Relaxed structures: MgYCu4

In MgYCu4, a fraction x of the Cu atoms was replaced by Co. Every composition used one cell of 6 atoms with 4 of these sites, and the atoms and the lattice relaxed.

MgYCu4 (F-43m), relaxed in r2SCAN (VASP):
{"group": "F-43m", "cell": {"a": 7.172}, "sites": [["Cu", "16e", 0.1236, 0.1236, 0.6236], ["Mg", "4c", 0.25, 0.25, 0.25], ["Y", "4a", 0, 0, 0]]}

MgYCu4 (F-43m), relaxed in r2SCAN-L (VASP):
{"group": "F-43m", "cell": {"a": 7.199}, "sites": [["Cu", "16e", 0.1239, 0.1239, 0.6239], ["Mg", "4c", 0.25, 0.25, 0.25], ["Y", "4a", 0, 0, 0]]}

MgYCoCu3 (R3m), relaxed in PBEsol (GPAW):
{"group": "R3m", "cell": {"a": 4.957, "c": 12.348}, "sites": [["Co", "3a", 0, 0, 0.6239], ["Cu", "9b", 0.0019, 0.5009, 0.1256], ["Mg", "3a", 0, 0, 0.2516], ["Y", "3a", 0, 0, 0.9977]]}

MgYCoCu3 (R3m), relaxed in r2SCAN-L (VASP):
{"group": "R3m", "cell": {"a": 5.003, "c": 12.467}, "sites": [["Co", "3a", 0, 0, 0.6236], ["Cu", "9b", 0.0022, 0.5011, 0.1256], ["Mg", "3a", 0, 0, 0.2518], ["Y", "3a", 0, 0, 0.9977]]}

MgYCo2Cu2 (Imm2), spin-polarized, relaxed in PBEsol (GPAW):
{"group": "Imm2", "cell": {"a": 4.833, "b": 4.987, "c": 7.123}, "sites": [["Co", "4c", 0.2493, 0.5, 0.8761], ["Cu", "4d", 0, 0.2469, 0.625], ["Mg", "2b", 0, 0.5, 0.2438], ["Y", "2a", 0, 0, 0.0039]]}

MgYCo2Cu2 (Imm2), spin-polarized, relaxed in r2SCAN-L (VASP):
{"group": "Imm2", "cell": {"a": 4.857, "b": 5.046, "c": 7.258}, "sites": [["Co", "4c", 0.2491, 0.5, 0.8763], ["Cu", "4d", 0, 0.246, 0.6258], ["Mg", "2b", 0, 0.5, 0.2423], ["Y", "2a", 0, 0, 0.0036]]}

MgYCo3Cu (R3m), spin-polarized, relaxed in PBEsol (GPAW):
{"group": "R3m", "cell": {"a": 4.859, "c": 12.362}, "sites": [["Co", "9b", 0.1669, 0.3338, 0.2074], ["Cu", "3a", 0, 0, 0.3759], ["Mg", "3a", 0, 0, 0.7544], ["Y", "3a", 0, 0, 0.9976]]}

MgYCo4 (F-43m), spin-polarized, relaxed in r2SCAN-L (VASP):
{"group": "F-43m", "cell": {"a": 6.999}, "sites": [["Co", "16e", 0.1249, 0.1249, 0.6249], ["Mg", "4c", 0.25, 0.25, 0.25], ["Y", "4a", 0, 0, 0]]}
